Relaxed structures: HfSeTe

In HfSeTe, one Se atom in 12 was replaced by P, S or As. All runs used one cell of 36 atoms, in which the atoms and the lattice relaxed.

HfSeTe (C2/m), relaxed in r2SCAN+D3(BJ):
{"group": "C2/m", "cell": {"a": 14.508, "b": 3.87, "c": 6.682, "beta": 115.19}, "sites": [["Hf", "4i", 0.2498, 0.5, 0.7408], ["Se", "4i", 0.1352, 0.5, 0.3064], ["Te", "4i", 0.1139, 0, 0.7939]]}

HfSeTe (C2/m), relaxed in rVV10:
{"group": "C2/m", "cell": {"a": 14.526, "b": 3.908, "c": 6.753, "beta": 115.52}, "sites": [["Hf", "4i", 0.2498, 0.5, 0.7406], ["Se", "4i", 0.1325, 0.5, 0.3035], ["Te", "4i", 0.1112, 0, 0.7914]]}

P substituting for Se in HfSeTe (C2/m), 1 in 12, relaxed in r2SCAN+D3(BJ):
36
Lattice="4.5499 5.7609 5.8957 -4.5499 5.7609 -5.8957 -9.9611 5.7609 6.3184" pbc="T T T"
Se -8.386 7.682 -1.599
Hf -2.86 3.917 -1.502
Hf -2.86 7.605 -1.502
Hf -10.194 9.607 -1.254
Te -5.059 5.761 -1.094
Te -5.032 9.584 -1.112
Te -2.202 3.843 1.325
Te -2.202 7.678 1.325
Te -2.204 11.522 1.313
Te -9.46 9.596 1.53
Hf -4.326 5.761 1.693
Hf -4.331 9.59 1.675
Se 1.113 1.937 1.79
Se 1.118 5.761 1.803
Se 1.113 9.584 1.79
Se -6.134 7.679 2.017
Hf -11.586 11.522 2.001
Se -6.132 11.522 2.008
Se -3.834 5.761 4.311
Se -3.836 9.601 4.297
Hf 1.623 5.761 4.416
Se -11.075 7.679 4.509
P -11.161 11.522 4.475
Se -11.075 15.365 4.509
Hf -5.644 7.676 4.641
Hf -5.628 11.522 4.616
Te -0.482 7.698 4.784
Te -7.759 5.761 5.024
Te -7.766 9.609 5
Te -7.766 13.435 5
Te -4.91 7.686 7.426
Te -4.913 11.522 7.417
Hf 0.219 7.692 7.571
Hf -7.04 9.598 7.807
Hf -7.04 13.445 7.807
Se -1.584 9.603 7.913

P substituting for Se in HfSeTe (C2/m), 1 in 12, relaxed in rVV10:
36
Lattice="4.5222 5.8312 5.9241 -4.5222 5.8312 -5.9241 -9.9971 5.8312 6.4235" pbc="T T T"
Se -8.352 7.775 -1.556
Hf -2.847 3.971 -1.501
Hf -2.847 7.691 -1.501
Hf -10.194 9.723 -1.215
Te -5.082 5.831 -1.093
Te -5.055 9.699 -1.111
Te -2.184 11.662 1.349
Te -2.183 3.889 1.362
Te -2.183 7.773 1.362
Te -9.443 9.713 1.603
Hf -4.337 5.831 1.731
Hf -4.345 9.707 1.711
Se 1.075 1.96 1.784
Se 1.08 5.831 1.796
Se 1.075 9.703 1.784
Se -6.178 7.773 2.049
Se -6.177 11.662 2.041
Hf -11.597 11.662 2.084
Se -3.828 5.831 4.383
Hf 1.597 5.831 4.447
Se -3.83 9.718 4.368
Se -11.073 7.773 4.621
P -11.16 11.662 4.581
Se -11.073 15.552 4.621
Hf -5.672 7.77 4.709
Hf -5.652 11.662 4.682
Te -0.533 7.795 4.813
Te -7.817 5.831 5.095
Te -7.823 9.727 5.07
Te -7.823 13.597 5.07
Te -4.92 7.78 7.527
Te -4.925 11.662 7.522
Hf 0.178 7.787 7.635
Hf -7.082 9.716 7.914
Hf -7.082 13.609 7.914
Se -1.656 9.721 7.973

S substituting for Se in HfSeTe (C2/m), 1 in 12, relaxed in r2SCAN+D3(BJ):
36
Lattice="4.5672 5.7974 5.9309 -4.5672 5.7974 -5.9309 -9.9148 5.7974 6.2931" pbc="T T T"
Se -8.373 7.734 -1.643
Hf -2.917 3.891 -1.501
Hf -2.917 7.703 -1.501
Hf -10.172 9.662 -1.308
Te -5.053 5.797 -1.112
Te -5.031 9.656 -1.119
Te -2.186 3.873 1.289
Te -2.186 7.722 1.289
Te -2.186 11.595 1.303
Te -9.439 9.671 1.492
Hf -4.306 5.797 1.678
Hf -4.3 9.662 1.673
Se 1.13 1.942 1.818
Se 1.143 5.797 1.833
Se 1.13 9.653 1.818
Hf -11.558 11.595 1.88
Se -6.1 7.731 2.011
Se -6.092 11.595 2.005
Se -3.808 5.797 4.29
Se -3.806 9.658 4.288
Hf 1.646 5.797 4.44
S -11.214 11.595 4.391
Se -11.046 7.741 4.47
Se -11.046 15.448 4.47
Hf -5.605 7.731 4.623
Hf -5.597 11.595 4.624
Te -0.463 7.736 4.811
Te -7.719 5.797 5.007
Te -7.717 9.669 4.996
Te -7.717 13.521 4.996
Te -4.872 7.721 7.423
Te -4.864 11.595 7.414
Hf 0.267 7.731 7.604
Hf -6.979 9.66 7.791
Hf -6.979 13.53 7.791
Se -1.533 9.661 7.942

S substituting for Se in HfSeTe (C2/m), 1 in 12, relaxed in rVV10:
36
Lattice="4.5443 5.854 5.9608 -4.5443 5.854 -5.9608 -9.9493 5.854 6.3897" pbc="T T T"
Se -8.341 7.81 -1.604
Hf -2.907 3.932 -1.501
Hf -2.907 7.776 -1.501
Hf -10.174 9.754 -1.277
Te -5.082 5.854 -1.111
Te -5.06 9.749 -1.12
Te -2.16 3.911 1.323
Te -2.16 7.797 1.323
Te -2.161 11.708 1.337
Te -9.419 9.765 1.558
Hf -4.316 5.854 1.714
Hf -4.312 9.757 1.706
Se 1.092 1.961 1.813
Se 1.104 5.854 1.828
Se 1.092 9.747 1.813
Hf -11.573 11.708 1.949
Se -6.146 7.806 2.039
Se -6.138 11.708 2.032
Se -3.799 5.854 4.359
Se -3.796 9.752 4.356
Hf 1.628 5.854 4.468
S -11.218 11.708 4.488
Se -11.04 7.816 4.572
Se -11.04 15.6 4.572
Hf -5.63 7.808 4.684
Hf -5.621 11.708 4.688
Te -0.516 7.813 4.841
Te -7.779 5.854 5.072
Te -7.779 9.765 5.059
Te -7.779 13.651 5.059
Te -4.875 7.797 7.519
Te -4.867 11.708 7.51
Hf 0.232 7.805 7.667
Hf -7.019 9.753 7.889
Hf -7.019 13.662 7.889
Se -1.602 9.756 7.999

As substituting for Se in HfSeTe (C2/m), 1 in 12, relaxed in r2SCAN+D3(BJ):
36
Lattice="4.5469 5.7686 5.891 -4.5469 5.7686 -5.891 -9.9708 5.7686 6.3256" pbc="T T T"
Se -8.391 7.69 -1.59
Hf -2.875 3.898 -1.493
Hf -2.875 7.639 -1.493
Hf -10.196 9.619 -1.248
Te -5.055 5.769 -1.095
Te -5.039 9.6 -1.109
Te -2.212 3.845 1.332
Te -2.212 7.692 1.332
Te -2.215 11.537 1.316
Te -9.469 9.606 1.536
Hf -4.333 5.769 1.693
Hf -4.34 9.604 1.682
Se 1.116 1.935 1.79
Se 1.113 5.769 1.796
Se 1.116 9.602 1.79
Se -6.141 7.689 2.019
Hf -11.592 11.537 1.982
Se -6.14 11.537 2.011
Se -3.841 5.769 4.313
Se -3.844 9.615 4.301
Hf 1.615 5.769 4.411
Se -11.089 7.683 4.518
As -11.059 11.537 4.539
Se -11.089 15.392 4.518
Hf -5.649 7.686 4.643
Hf -5.639 11.537 4.619
Te -0.492 7.705 4.782
Te -7.765 5.769 5.02
Te -7.771 9.619 5.001
Te -7.771 13.456 5.001
Te -4.922 7.7 7.427
Te -4.928 11.537 7.422
Hf 0.207 7.702 7.573
Hf -7.053 9.613 7.806
Hf -7.053 13.461 7.806
Se -1.594 9.617 7.91

As substituting for Se in HfSeTe (C2/m), 1 in 12, relaxed in rVV10:
36
Lattice="4.5224 5.8379 5.9215 -4.5224 5.8379 -5.9215 -10.009 5.8379 6.4291" pbc="T T T"
Hf -2.868 3.948 -1.494
Hf -2.868 7.728 -1.494
Se -8.36 7.783 -1.55
Hf -10.198 9.735 -1.211
Te -5.081 5.838 -1.095
Te -5.066 9.714 -1.109
Te -2.196 11.676 1.35
Te -2.193 3.891 1.368
Te -2.193 7.785 1.368
Te -9.455 9.722 1.606
Hf -4.346 5.838 1.729
Hf -4.354 9.718 1.716
Se 1.078 1.958 1.785
Se 1.076 5.838 1.79
Se 1.078 9.718 1.785
Se -6.186 11.676 2.044
Se -6.186 7.781 2.05
Hf -11.61 11.676 2.059
Se -3.835 5.838 4.383
Hf 1.592 5.838 4.443
Se -3.837 9.731 4.372
Se -11.091 7.776 4.627
As -11.05 11.676 4.649
Se -11.091 15.576 4.627
Hf -5.676 7.778 4.71
Hf -5.662 11.676 4.684
Te -0.543 7.8 4.812
Te -7.824 5.838 5.089
Te -7.828 9.735 5.071
Te -7.828 13.617 5.071
Te -4.933 7.792 7.528
Te -4.939 11.676 7.526
Hf 0.169 7.796 7.638
Hf -7.096 9.729 7.912
Hf -7.096 13.623 7.912
Se -1.663 9.732 7.972
